Trigonal Sb3Te2 from first principles

The starting structure is a calculated one from the Alexandria database (agm003193813).

How was it computed?
We optimised the atoms and lattice with plane-wave r2SCAN in our DFT code, keeping the symmetry. We then ran the hybrid HSE12 (our DFT code) on the result. For comparison we relaxed it with PBEsol (our DFT code) and the machine-learned potential PET-OMat-S.

Computing times, on virtual CPUs of a shared AMD EPYC server
Method | k-points | One run
r2SCAN (our DFT code) | 10×10×10 | 66 s on 1 CPU
r2SCAN (VASP) | 10×10×10 | not given
PBEsol (our DFT code) | 10×10×10 | 40 s on 1 CPU
SCAN+rVV10 (VASP) | 10×10×10 | not given
r2SCAN+SOC (our DFT code) | 10×10×10 | 98 s on 2 CPUs
HSE06 (our DFT code) | 10×10×10 | 43 s on 16 CPUs
HSE12 (our DFT code) | 10×10×10 | 40 s on 16 CPUs
PET-OMat-S | n/a | under 1 s on 1 CPU
One run is the wall time to compute the 5-atom cell from scratch, at fixed geometry with those k-points, plus any analysis of its bands, orbitals and charges, which differs between methods.

HSE12 tends to make a metal's bands too wide and its moments too large, so a GGA is often nearer to measurement. HSE12 is a refit of the screened hybrid HSE06, with more exact exchange. The density of states is a broadened average over interpolated bands, and can be 20% or more from the value at the Fermi level itself.

Where are the atoms?
data_Sb3Te2
_symmetry_space_group_name_H-M 'R-3m'
_symmetry_Int_Tables_number 166
_cell_length_a 4.225
_cell_length_b 4.225
_cell_length_c 31.422
_cell_angle_alpha 90
_cell_angle_beta 90
_cell_angle_gamma 120
loop_
_atom_site_label
_atom_site_fract_x
_atom_site_fract_y
_atom_site_fract_z
Sb1 0 0 0
Sb2 0 0 0.1917
Te1 0 0 0.3919

What is known of its stability?
At 0 K, PBEsol finds almost no stiffness against one strain.

What does the calculation predict?
Formation energy (eV/atom): r2SCAN gives −0.038, PBEsol gives −0.045, PET-OMat-S gives −0.061
Volume per atom (Å³): r2SCAN gives 32.38, PBEsol gives 30.33, PET-OMat-S gives 32.35
Bulk modulus (GPa): PET-OMat-S gives 38
Density of states at E_F (states/eV per atom): r2SCAN gives 0.52, PBEsol gives 0.60, HSE12 gives 0.43
Highest phonon at Γ (cm⁻¹): PBEsol gives 155, PET-OMat-S gives 154

It has no band gap in r2SCAN, and the states at the Fermi level are mainly Te p and Sb p. It has none in HSE06 or HSE12 either.